Relaxed structures: C2H8IN

In C2H8IN, every I atom was replaced by Cl, Br or At. Each began in the structure of C2H8IN, and the atoms and the lattice relaxed within its symmetry.

C2H8IN (C2/m), relaxed in HSE06+D3 (VASP):
{"group": "C2/m", "cell": {"a": 10.79, "b": 9.825, "c": 5.458, "beta": 109.64}, "sites": [["C", "8j", 0.0695, 0.2975, 0.3604], ["H", "8j", 0.0016, 0.3641, 0.7752], ["H", "8j", 0.0668, 0.1518, 0.6323], ["H", "8j", 0.1138, 0.2297, 0.2552], ["H", "8j", 0.1449, 0.3579, 0.5011], ["I", "4i", 0.2169, 0, 0.962], ["N", "4h", 0, 0.2152, 0.5]]}

C2H8IN (C2/m), relaxed in r2SCAN+D4 (our DFT code):
{"group": "C2/m", "cell": {"a": 10.778, "b": 9.832, "c": 5.452, "beta": 109.42}, "sites": [["C", "8j", 0.0699, 0.298, 0.3595], ["H", "8j", 0.0014, 0.3644, 0.7755], ["H", "8j", 0.0669, 0.152, 0.6324], ["H", "8j", 0.1143, 0.2301, 0.2544], ["H", "8j", 0.145, 0.3582, 0.5007], ["I", "4i", 0.2184, 0, 0.9588], ["N", "4h", 0, 0.2153, 0.5]]}

C2H8IN (C2/m), relaxed in vdW-DF (SIESTA):
{"group": "C2/m", "cell": {"a": 10.893, "b": 9.96, "c": 5.583, "beta": 108.99}, "sites": [["C", "8j", 0.0708, 0.2966, 0.3593], ["H", "8j", 0.0012, 0.3637, 0.7759], ["H", "8j", 0.0674, 0.1499, 0.632], ["H", "8j", 0.1154, 0.2269, 0.2539], ["H", "8j", 0.147, 0.3575, 0.4993], ["I", "4i", 0.2154, 0, 0.9568], ["N", "4h", 0, 0.2139, 0.5]]}

C2H8ClN (C2/m), relaxed in HSE06+D3 (VASP):
{"group": "C2/m", "cell": {"a": 10.233, "b": 9.119, "c": 5.277, "beta": 113.82}, "sites": [["C", "8j", 0.069, 0.2971, 0.3565], ["Cl", "4i", 0.2153, 0, 0.9439], ["H", "8j", 0.0117, 0.3681, 0.7898], ["H", "8j", 0.0756, 0.1395, 0.645], ["H", "8j", 0.1137, 0.2252, 0.2472], ["H", "8j", 0.1525, 0.3629, 0.5088], ["N", "4h", 0, 0.2075, 0.5]]}

C2H8ClN (C2/m), relaxed in rVV10 (our DFT code):
{"group": "C2/m", "cell": {"a": 10.107, "b": 9.059, "c": 5.208, "beta": 112.76}, "sites": [["C", "8j", 0.0724, 0.2993, 0.3539], ["Cl", "4i", 0.217, 0, 0.9601], ["H", "8j", 0.0088, 0.3713, 0.7926], ["H", "8j", 0.0758, 0.1391, 0.6478], ["H", "8j", 0.1184, 0.2262, 0.2427], ["H", "8j", 0.1558, 0.3653, 0.5097], ["N", "4h", 0, 0.2076, 0.5]]}

C2H8ClN (C2/m), relaxed in r2SCAN+D3(BJ) (our DFT code):
{"group": "C2/m", "cell": {"a": 10.148, "b": 9.054, "c": 5.233, "beta": 113.13}, "sites": [["C", "8j", 0.0703, 0.2979, 0.3549], ["Cl", "4i", 0.2173, 0, 0.9486], ["H", "8j", 0.0106, 0.3693, 0.7906], ["H", "8j", 0.0757, 0.1387, 0.6455], ["H", "8j", 0.1156, 0.2257, 0.2444], ["H", "8j", 0.1534, 0.3638, 0.5085], ["N", "4h", 0, 0.2068, 0.5]]}

C2H8ClN (C2/m), relaxed in r2SCAN+D4 (our DFT code):
{"group": "C2/m", "cell": {"a": 10.224, "b": 9.095, "c": 5.268, "beta": 113.75}, "sites": [["C", "8j", 0.0693, 0.2976, 0.3554], ["Cl", "4i", 0.2173, 0, 0.9456], ["H", "8j", 0.0118, 0.3685, 0.7907], ["H", "8j", 0.0759, 0.1392, 0.6453], ["H", "8j", 0.114, 0.2253, 0.2463], ["H", "8j", 0.1526, 0.3634, 0.5087], ["N", "4h", 0, 0.2072, 0.5]]}

C2H8BrN (C2/m), relaxed in HSE06+D3 (VASP):
{"group": "C2/m", "cell": {"a": 10.409, "b": 9.379, "c": 5.318, "beta": 111.53}, "sites": [["Br", "4i", 0.2158, 0, 0.9545], ["C", "8j", 0.0704, 0.2971, 0.3578], ["H", "8j", 0.0059, 0.3667, 0.7837], ["H", "8j", 0.0713, 0.1442, 0.6397], ["H", "8j", 0.1155, 0.2268, 0.2496], ["H", "8j", 0.15, 0.3607, 0.5057], ["N", "4h", 0, 0.2104, 0.5]]}

C2H8BrN (C2/m), relaxed in rVV10 (our DFT code):
{"group": "C2/m", "cell": {"a": 10.252, "b": 9.33, "c": 5.265, "beta": 110.47}, "sites": [["Br", "4i", 0.2177, 0, 0.9662], ["C", "8j", 0.0736, 0.2999, 0.3548], ["H", "8j", 0.0036, 0.37, 0.7867], ["H", "8j", 0.0721, 0.1444, 0.6413], ["H", "8j", 0.1199, 0.2283, 0.2447], ["H", "8j", 0.1536, 0.3638, 0.5043], ["N", "4h", 0, 0.2113, 0.5]]}

C2H8BrN (C2/m), relaxed in r2SCAN+D3(BJ) (our DFT code):
{"group": "C2/m", "cell": {"a": 10.306, "b": 9.317, "c": 5.282, "beta": 111.02}, "sites": [["Br", "4i", 0.2179, 0, 0.9566], ["C", "8j", 0.0715, 0.2988, 0.3559], ["H", "8j", 0.0054, 0.3686, 0.7849], ["H", "8j", 0.0718, 0.1444, 0.6401], ["H", "8j", 0.117, 0.228, 0.2465], ["H", "8j", 0.1513, 0.3625, 0.5045], ["N", "4h", 0, 0.2108, 0.5]]}

C2H8BrN (C2/m), relaxed in r2SCAN+D4 (our DFT code):
{"group": "C2/m", "cell": {"a": 10.384, "b": 9.357, "c": 5.313, "beta": 111.44}, "sites": [["Br", "4i", 0.2177, 0, 0.9534], ["C", "8j", 0.0707, 0.2982, 0.3567], ["H", "8j", 0.006, 0.3676, 0.7844], ["H", "8j", 0.0718, 0.1444, 0.6399], ["H", "8j", 0.1157, 0.2275, 0.2484], ["H", "8j", 0.1504, 0.3616, 0.5052], ["N", "4h", 0, 0.2106, 0.5]]}

C2H8BrN (C2/m), relaxed in vdW-DF (SIESTA):
{"group": "C2/m", "cell": {"a": 10.524, "b": 9.512, "c": 5.447, "beta": 110.8}, "sites": [["Br", "4i", 0.2136, 0, 0.9481], ["C", "8j", 0.0709, 0.2966, 0.3554], ["H", "8j", 0.0063, 0.3663, 0.7849], ["H", "8j", 0.072, 0.1429, 0.6385], ["H", "8j", 0.116, 0.224, 0.247], ["H", "8j", 0.1514, 0.361, 0.5011], ["N", "4h", 0, 0.2095, 0.5]]}

C2H8AtN (C2/m), relaxed in rVV10 (our DFT code):
{"group": "C2/m", "cell": {"a": 10.781, "b": 9.944, "c": 5.469, "beta": 108.05}, "sites": [["At", "4i", 0.2185, 0, 0.9752], ["C", "8j", 0.0714, 0.3, 0.3573], ["H", "8j", 0.0008, 0.3659, 0.2235], ["H", "8j", 0.0662, 0.1544, 0.6311], ["H", "8j", 0.1166, 0.2321, 0.2518], ["H", "8j", 0.1457, 0.36, 0.4966], ["N", "4h", 0, 0.2176, 0.5]]}

C2H8AtN (C2/m), relaxed in r2SCAN+D3(BJ) (our DFT code):
{"group": "C2/m", "cell": {"a": 10.869, "b": 9.944, "c": 5.49, "beta": 108.55}, "sites": [["At", "4i", 0.2185, 0, 0.9636], ["C", "8j", 0.0698, 0.299, 0.3598], ["H", "8j", 0.0002, 0.3645, 0.7734], ["H", "8j", 0.0655, 0.1545, 0.6297], ["H", "8j", 0.1142, 0.2319, 0.2552], ["H", "8j", 0.1434, 0.3586, 0.4984], ["N", "4h", 0, 0.2173, 0.5]]}

C2H8AtN (C2/m), relaxed in r2SCAN+D4 (our DFT code):
{"group": "C2/m", "cell": {"a": 10.944, "b": 9.999, "c": 5.515, "beta": 108.85}, "sites": [["At", "4i", 0.2188, 0, 0.9616], ["C", "8j", 0.0692, 0.2978, 0.3604], ["H", "8j", 0.0006, 0.3631, 0.7725], ["H", "8j", 0.0654, 0.1541, 0.6297], ["H", "8j", 0.1132, 0.2309, 0.2565], ["H", "8j", 0.1427, 0.357, 0.4989], ["N", "4h", 0, 0.2166, 0.5]]}

C2H8BrN (C2/m), held on the lattice of C2H8IN, relaxed in HSE06+D3 (VASP):
{"group": "C2/m", "cell": {"a": 10.779, "b": 9.826, "c": 5.455, "beta": 109.58}, "sites": [["Br", "4i", 0.21, 0, 0.9225], ["C", "8j", 0.0688, 0.288, 0.3597], ["H", "8j", 0.0027, 0.3545, 0.7756], ["H", "8j", 0.0676, 0.1416, 0.6323], ["H", "8j", 0.1134, 0.221, 0.2535], ["H", "8j", 0.1441, 0.3489, 0.4999], ["N", "4h", 0, 0.205, 0.5]]}

C2H8BrN (C2/m), held on the lattice of C2H8IN, relaxed in rVV10 (our DFT code):
{"group": "C2/m", "cell": {"a": 10.612, "b": 9.771, "c": 5.406, "beta": 108.58}, "sites": [["Br", "4i", 0.2126, 0, 0.9386], ["C", "8j", 0.0718, 0.2907, 0.3565], ["H", "8j", 0.0007, 0.3578, 0.7789], ["H", "8j", 0.0682, 0.1418, 0.6342], ["H", "8j", 0.1178, 0.2225, 0.2489], ["H", "8j", 0.1474, 0.3521, 0.4984], ["N", "4h", 0, 0.2059, 0.5]]}

C2H8BrN (C2/m), held on the lattice of C2H8IN, relaxed in r2SCAN+D3(BJ) (our DFT code):
{"group": "C2/m", "cell": {"a": 10.702, "b": 9.781, "c": 5.427, "beta": 109.13}, "sites": [["Br", "4i", 0.2118, 0, 0.9242], ["C", "8j", 0.0698, 0.2891, 0.3582], ["H", "8j", 0.0023, 0.3557, 0.7765], ["H", "8j", 0.0678, 0.1415, 0.6324], ["H", "8j", 0.1149, 0.2217, 0.2517], ["H", "8j", 0.1448, 0.3501, 0.4991], ["N", "4h", 0, 0.2052, 0.5]]}

C2H8BrN (C2/m), held on the lattice of C2H8IN, relaxed in r2SCAN+D4 (our DFT code):
{"group": "C2/m", "cell": {"a": 10.78, "b": 9.826, "c": 5.452, "beta": 109.4}, "sites": [["Br", "4i", 0.2115, 0, 0.9203], ["C", "8j", 0.0689, 0.2879, 0.3584], ["H", "8j", 0.003, 0.3541, 0.7762], ["H", "8j", 0.0678, 0.141, 0.632], ["H", "8j", 0.1134, 0.2208, 0.2523], ["H", "8j", 0.1439, 0.3487, 0.4988], ["N", "4h", 0, 0.2044, 0.5]]}
